Relaxed structures: PtCu2Al

One point defect at a time was put into PtCu2Al: Al vacancy; Al-on-Pt antisite. The perfect cell has 32 atoms. Its lattice was held, and the atoms relaxed.

PtCu2Al (P4/mmm), relaxed in PBEsol (GPAW):
{"group": "P4/mmm", "cell": {"a": 3.678, "c": 3.828}, "sites": [["Al", "1c", 0.5, 0.5, 0], ["Cu", "2e", 0, 0.5, 0.5], ["Pt", "1a", 0, 0, 0]]}

A neutral Al vacancy in PtCu2Al (P4/mmm), 32-atom cell, relaxed in r2SCAN (VASP):
{"group": "I4/mmm", "cell": {"a": 10.382, "c": 7.72}, "sites": [["Al", "2b", 0, 0, 0.5], ["Al", "4c", 0, 0.5, 0], ["Al", "8h", 0.2489, 0.2489, 0], ["Cu", "16k", 0.1255, 0.3745, 0.25], ["Cu", "16m", 0.1232, 0.1232, 0.2453], ["Pt", "8i", 0, 0.2509, 0], ["Pt", "8j", 0, 0.2496, 0.5]]}

A neutral Al vacancy in PtCu2Al (P4/mmm), 32-atom cell, relaxed in PBEsol (GPAW):
{"group": "I4/mmm", "cell": {"a": 10.403, "c": 7.656}, "sites": [["Al", "2b", 0, 0, 0.5], ["Al", "4c", 0, 0.5, 0], ["Al", "8h", 0.2492, 0.2492, 0], ["Cu", "16k", 0.1255, 0.3745, 0.25], ["Cu", "16m", 0.1228, 0.1228, 0.2452], ["Pt", "8i", 0, 0.2502, 0], ["Pt", "8j", 0, 0.2497, 0.5]]}

A neutral Al-on-Pt antisite in PtCu2Al (P4/mmm), 32-atom cell, relaxed in r2SCAN (VASP):
{"group": "I4/mmm", "cell": {"a": 10.382, "c": 7.72}, "sites": [["Al", "2a", 0, 0, 0], ["Al", "8i", 0, 0.2575, 0], ["Al", "8j", 0, 0.2484, 0.5], ["Cu", "16k", 0.1255, 0.3745, 0.25], ["Cu", "16m", 0.1234, 0.1234, 0.2429], ["Pt", "2b", 0, 0, 0.5], ["Pt", "4c", 0, 0.5, 0], ["Pt", "8h", 0.2485, 0.2485, 0.5]]}

A neutral Al-on-Pt antisite in PtCu2Al (P4/mmm), 32-atom cell, relaxed in PBEsol (GPAW):
{"group": "I4/mmm", "cell": {"a": 10.403, "c": 7.656}, "sites": [["Al", "2a", 0, 0, 0], ["Al", "8i", 0, 0.2574, 0], ["Al", "8j", 0, 0.2484, 0.5], ["Cu", "16k", 0.1256, 0.3744, 0.25], ["Cu", "16m", 0.1236, 0.1236, 0.2436], ["Pt", "2b", 0, 0, 0.5], ["Pt", "4c", 0, 0.5, 0], ["Pt", "8h", 0.2488, 0.2488, 0.5]]}
